Crystal record: Co6NiCu3 (P3m1)

The starting structure is that of Co (P6_3/mmc), with 1/10 of the Co replaced by Ni and 3/10 of the Co replaced by Cu in one ordered arrangement.

How was it computed?
Structure relaxed by r2SCAN in our DFT code. Relaxed separately: PBEsol (our DFT code) and the machine-learned potential MACE-MPA-0.

Computing times, on virtual CPUs of a shared AMD EPYC server
Method | k-points | One run
r2SCAN (our DFT code) | 16×16×2 | 2.3 min on 2 CPUs
r2SCAN (VASP) | 16×16×2 | not given
PBEsol (our DFT code) | 16×16×2 | 2.5 min on 1 CPU
OFR2 (VASP) | 16×16×2 | not given
r2SCAN+rVV10 (our DFT code) | 16×16×2 | 75 s on 2 CPUs
HSE03 (our DFT code) | 15×15×2 | 97 s on 16 CPUs
HSE06 (our DFT code) | 15×15×2 | 2.1 min on 16 CPUs
MACE-MPA-0 | n/a | under 1 s on 1 CPU
One run is the wall time to compute the 10-atom cell from scratch, at fixed geometry with those k-points, plus any analysis of its bands, orbitals and charges, which differs between methods.

r2SCAN tends to overstate a metal's moments. The density of states is a broadened average over interpolated bands, and can be 20% or more from the value at the Fermi level itself. Bulk Co6NiCu3 was computed with parallel spins. At its relaxed geometry under PBEsol, one antiparallel start ends within 15 meV per magnetic atom, so the true order is left open. The k-mesh alone can make changes of about 3% in the density of states, so its trend here is hardly resolved.

Where are the atoms?
The crystal is trigonal (P3m1). Its primitive cell in extended XYZ format, in Å:
10
Lattice="2.4734 0 0 -1.2367 2.142 0 0 0 20.6577" pbc="T T T"
Co 1.237 0.714 5.155
Co 0 0 7.107
Co 0 0 11.35
Co 0 0 15.591
Co 1.237 0.714 17.595
Co 0 0 19.594
Ni 0 0 3.145
Cu 1.237 0.714 1.051
Cu 1.237 0.714 9.23
Cu 1.237 0.714 13.47

What is known of its stability?
At 0 K, PBEsol finds no imaginary vibration at the zone centre. In r2SCAN it is unstable against its elements.

What does the calculation predict?
Formation energy (eV/atom): r2SCAN gives 0.062, PBEsol gives 0.074, MACE-MPA-0 gives 0.067
Bulk modulus (GPa): MACE-MPA-0 gives 169
Density of states within 0.4 eV of E_F (states/eV per atom): r2SCAN gives 0.72, PBEsol gives 0.94

The hybrid HSE06 in our DFT code disagrees on the density of states within 0.4 eV of E_F, giving 0.33 states/eV per atom. The hybrid HSE03 in our DFT code disagrees on the density of states within 0.4 eV of E_F, giving 0.38 states/eV per atom.